Relaxed structures: GaAl3O6

In GaAl3O6, one Al atom in 12 (site 3 of 3) was replaced by Si, Ce or Er. All runs used one cell of 40 atoms, in which the atoms and the lattice relaxed.

Si substituting for Al (site 3 of 3) in GaAl3O6 (R3), 1 in 12, relaxed in PBEsol (VASP):
{"group": "R3", "cell": {"a": 9.701, "c": 13.165}, "sites": [["Al", "3a", 0, 0, 0.1423], ["Al", "3a", 0, 0, 0.6521], ["Al", "9b", 0.0012, 0.5023, 0.1464], ["Al", "9b", 0.0012, 0.5009, 0.3517], ["Al", "9b", 0.0021, 0.5005, 0.6525], ["Ga", "3a", 0, 0, 0.86], ["Ga", "9b", 0.0017, 0.5018, 0.8641], ["O", "9b", 0.0122, 0.1781, 0.0802], ["O", "9b", 0.013, 0.6783, 0.0804], ["O", "9b", 0.0231, 0.3429, 0.5828], ["O", "9b", 0.0232, 0.8436, 0.5834], ["O", "9b", 0.1501, 0.1379, 0.2526], ["O", "9b", 0.1565, 0.6789, 0.5831], ["O", "9b", 0.1587, 0.0042, 0.7466], ["O", "9b", 0.1657, 0.0046, 0.4087], ["Si", "3a", 0, 0, 0.3478]]}

Ce substituting for Al (site 3 of 3) in GaAl3O6 (R3), 1 in 12, spin-polarized, relaxed in PBEsol (VASP):
{"group": "R3", "cell": {"a": 9.873, "c": 13.111}, "sites": [["Al", "3a", 0, 0, 0.1524], ["Al", "3a", 0, 0, 0.6487], ["Al", "9b", 0.0094, 0.5058, 0.6499], ["Al", "9b", 0.1663, 0.3373, 0.6876], ["Al", "9b", 0.1729, 0.8267, 0.4798], ["Ce", "3a", 0, 0, 0.3953], ["Ga", "3a", 0, 0, 0.8577], ["Ga", "9b", 0.0079, 0.4985, 0.8613], ["O", "9b", 0.0036, 0.1524, 0.7447], ["O", "9b", 0.0093, 0.1663, 0.0806], ["O", "9b", 0.0103, 0.6725, 0.0755], ["O", "9b", 0.0178, 0.8439, 0.5725], ["O", "9b", 0.0278, 0.3464, 0.585], ["O", "9b", 0.1232, 0.4441, 0.0827], ["O", "9b", 0.162, 0.6817, 0.5814], ["O", "9b", 0.1626, 0.1501, 0.2476]]}

Er substituting for Al (site 3 of 3) in GaAl3O6 (R3), 1 in 12, spin-polarized, relaxed in PBEsol (VASP):
{"group": "R3", "cell": {"a": 9.808, "c": 13.156}, "sites": [["Al", "3a", 0, 0, 0.1485], ["Al", "3a", 0, 0, 0.6496], ["Al", "9b", 0.0079, 0.5041, 0.6504], ["Al", "9b", 0.1666, 0.3346, 0.6865], ["Al", "9b", 0.1709, 0.3426, 0.4808], ["Er", "3a", 0, 0, 0.376], ["Ga", "3a", 0, 0, 0.8576], ["Ga", "9b", 0.0045, 0.4991, 0.86], ["O", "9b", 0.002, 0.153, 0.7463], ["O", "9b", 0.0093, 0.169, 0.0796], ["O", "9b", 0.0124, 0.6736, 0.0771], ["O", "9b", 0.0196, 0.8425, 0.5778], ["O", "9b", 0.0245, 0.3439, 0.5852], ["O", "9b", 0.1345, 0.455, 0.0841], ["O", "9b", 0.1613, 0.6814, 0.5819], ["O", "9b", 0.1616, 0.1494, 0.2463]]}
